Relaxed structures: NaSnS2

Films of NaSnS2 with (11-20) faces were cut to different thicknesses. Each has the bulk's composition, and bare surfaces. Indices refer to the conventional cell of the ordered crystal (R-3m). On the cubic axes of the simpler crystal in which Na and Sn aren't told apart, (11-20) is of the type {110}. The in-plane lattice was held at the bulk's, and all atoms relaxed.

NaSnS2 (R-3m), relaxed in PBEsol (VASP):
{"group": "R-3m", "cell": {"a": 3.849, "c": 20.263}, "sites": [["Na", "3b", 0, 0, 0.5], ["S", "6c", 0, 0, 0.2567], ["Sn", "3a", 0, 0, 0]]}

The (11-20) surface of NaSnS2 (R-3m), 3.8 Å film, relaxed in PBEsol (VASP):
8
Lattice="7.1104 0 0 -2.0833 6.3323 0 0 0 14.9244" pbc="T T F"
Na 3.555 0 6.518
S 1.085 1.583 6.655
Sn -1.042 3.166 6.746
S 3.942 4.749 6.655
Sn 0 0 8.178
S 4.984 1.583 8.269
S 0.043 4.749 8.269
Na 2.514 3.166 8.406

The (11-20) surface of NaSnS2 (R-3m), 5.8 Å film, relaxed in PBEsol (VASP):
12
Lattice="7.1104 0 0 -2.0833 6.3323 0 0 0 16.8488" pbc="T T F"
Na 3.555 0 6.522
Sn -1.042 3.166 6.585
S 1.088 1.446 6.666
S 3.94 4.887 6.666
Sn 0 0 8.424
S 5.008 1.644 8.424
Na 2.514 3.166 8.424
S 0.019 4.689 8.424
S 1.088 1.446 10.183
S 3.94 4.887 10.183
Na 3.555 0 10.326
Sn -1.042 3.166 10.263

The (11-20) surface of NaSnS2 (R-3m), 7.7 Å film, relaxed in PBEsol (VASP):
16
Lattice="7.1104 0 0 -2.0833 6.3323 0 0 0 18.7732" pbc="T T F"
Sn -1.042 3.166 6.485
Na 3.555 0 6.625
S 1.207 1.447 6.738
S 3.82 4.886 6.738
Sn 0 0 8.278
S 5.094 1.713 8.436
Na 2.514 3.166 8.433
S -0.067 4.62 8.436
Na 3.555 0 10.341
S 0.975 1.454 10.337
S 4.053 4.879 10.337
Sn -1.042 3.166 10.495
S 4.862 1.72 12.035
S 0.165 4.613 12.035
Na 2.514 3.166 12.148
Sn 0 0 12.289
